Relaxed structures: Cs2TlVSe4

Films of Cs2TlVSe4 with (100) faces were cut to different thicknesses. Each has the bulk's composition, and bare surfaces. Indices refer to the conventional cell of the ordered crystal (I-42m). The in-plane lattice was held at the bulk's, and all atoms relaxed.

Cs2TlVSe4 (I-42m), relaxed in r2SCAN+D3(BJ):
{"group": "I-42m", "cell": {"a": 8.502, "c": 7.715}, "sites": [["Cs", "4c", 0, 0.5, 0], ["Se", "8i", 0.1508, 0.1508, 0.3195], ["Tl", "2a", 0, 0, 0], ["V", "2b", 0, 0, 0.5]]}

The (100) surface of Cs2TlVSe4 (I-42m), 4.2 Å film, relaxed in HSE06:
8
Lattice="8.6614 0 0 0 7.8271 0 0 0 15.5482" pbc="T T F"
Se 5.666 1.394 6.554
Se 2.996 6.434 6.554
Cs 0 0 7.774
V 4.331 0 7.774
Cs 0 3.914 7.774
Tl 4.331 3.914 7.774
Se 2.996 1.394 8.994
Se 5.666 6.434 8.994

The (100) surface of Cs2TlVSe4 (I-42m), 4.2 Å film, relaxed in PBEsol:
8
Lattice="8.4359 0 0 0 7.6387 0 0 0 15.5482" pbc="T T F"
Se 5.547 1.415 6.561
Se 2.889 6.224 6.561
Cs 0 0 7.774
V 4.218 0 7.774
Cs 0 3.819 7.774
Tl 4.218 3.819 7.774
Se 2.889 1.415 8.988
Se 5.547 6.224 8.988

The (100) surface of Cs2TlVSe4 (I-42m), 4.2 Å film, relaxed in r2SCAN:
8
Lattice="8.6045 0 0 0 7.7852 0 0 0 15.5482" pbc="T T F"
Se 5.639 1.407 6.545
Se 2.966 6.378 6.545
Cs 0 0 7.774
V 4.302 0 7.774
Cs 0 3.893 7.774
Tl 4.302 3.893 7.774
Se 2.966 1.407 9.003
Se 5.639 6.378 9.003

The (100) surface of Cs2TlVSe4 (I-42m), 4.2 Å film, relaxed in r2SCAN+D3(BJ):
8
Lattice="8.5024 0 0 0 7.7148 0 0 0 15.5482" pbc="T T F"
Se 5.576 1.404 6.534
Se 2.926 6.31 6.534
Cs 0 0 7.774
V 4.251 0 7.774
Cs 0 3.857 7.774
Tl 4.251 3.857 7.774
Se 2.926 1.404 9.014
Se 5.576 6.31 9.014

The (100) surface of Cs2TlVSe4 (I-42m), 8.4 Å film, relaxed in HSE06:
16
Lattice="8.6614 0 0 0 7.8271 0 0 0 19.7661" pbc="T T F"
Se 5.718 1.251 6.432
Se 2.943 6.576 6.432
Tl 4.331 3.914 7.357
V 4.331 0 7.686
Cs 0 3.914 7.794
Cs 0 0 8.221
Se 3.127 1.503 8.946
Se 5.534 6.324 8.946
Se 7.458 2.411 10.82
Se 1.204 5.417 10.82
Cs 4.331 3.914 11.545
Cs 4.331 0 11.972
V 0 3.914 12.081
Tl 0 0 12.409
Se 1.388 2.663 13.334
Se 7.274 5.165 13.334

The (100) surface of Cs2TlVSe4 (I-42m), 8.4 Å film, relaxed in PBEsol:
16
Lattice="8.4359 0 0 0 7.6387 0 0 0 19.7661" pbc="T T F"
Se 5.567 1.317 6.563
Se 2.869 6.321 6.563
Tl 4.218 3.819 7.6
Cs 0 3.819 7.732
V 4.218 0 7.815
Cs 0 0 8.18
Se 2.986 1.477 9.076
Se 5.45 6.162 9.076
Se 7.204 2.343 10.69
Se 1.232 5.296 10.69
Cs 4.218 3.819 11.586
Cs 4.218 0 12.034
V 0 3.819 11.951
Tl 0 0 12.166
Se 1.349 2.502 13.204
Se 7.087 5.137 13.204

The (100) surface of Cs2TlVSe4 (I-42m), 8.4 Å film, relaxed in r2SCAN:
16
Lattice="8.6045 0 0 0 7.7852 0 0 0 19.7661" pbc="T T F"
Se 5.678 1.289 6.495
Se 2.926 6.496 6.495
Tl 4.302 3.893 7.498
Cs 0 3.893 7.694
V 4.302 0 7.757
Cs 0 0 8.191
Se 3.077 1.488 9.031
Se 5.528 6.297 9.031
Se 7.379 2.405 10.735
Se 1.225 5.38 10.735
Cs 4.302 3.893 11.575
V 0 3.893 12.01
Cs 4.302 0 12.072
Tl 0 0 12.268
Se 1.376 2.604 13.271
Se 7.229 5.182 13.271

The (100) surface of Cs2TlVSe4 (I-42m), 8.4 Å film, relaxed in r2SCAN+D3(BJ):
16
Lattice="8.5024 0 0 0 7.7148 0 0 0 19.7661" pbc="T T F"
Se 5.612 1.296 6.526
Se 2.891 6.418 6.526
Tl 4.251 3.857 7.567
Cs 0 3.857 7.654
V 4.251 0 7.795
Cs 0 0 8.17
Se 3.023 1.474 9.076
Se 5.479 6.241 9.076
Se 7.275 2.384 10.691
Se 1.228 5.331 10.691
Cs 4.251 3.857 11.596
V 0 3.857 11.971
Cs 4.251 0 12.112
Tl 0 0 12.199
Se 1.361 2.561 13.24
Se 7.142 5.154 13.24

The (100) surface of Cs2TlVSe4 (I-42m), 12.7 Å film, relaxed in r2SCAN+D3(BJ):
24
Lattice="8.5024 0 0 0 7.7148 0 0 0 23.9841" pbc="T T F"
Se 5.597 1.324 6.526
Se 2.905 6.391 6.526
Cs 0 3.857 7.631
Tl 4.251 3.857 7.658
V 4.251 0 7.784
Cs 0 0 8.081
Se 2.996 1.464 9.055
Se 5.506 6.251 9.055
Se 7.233 2.477 10.687
Se 1.269 5.238 10.687
Tl 0 0 11.992
Cs 4.251 0 11.992
V 0 3.857 11.992
Cs 4.251 3.857 11.992
Se 1.269 2.477 13.297
Se 7.233 5.238 13.297
Se 5.506 1.464 14.929
Se 2.996 6.251 14.929
Cs 0 0 15.903
V 4.251 0 16.2
Tl 4.251 3.857 16.326
Cs 0 3.857 16.353
Se 2.905 1.324 17.458
Se 5.597 6.391 17.458
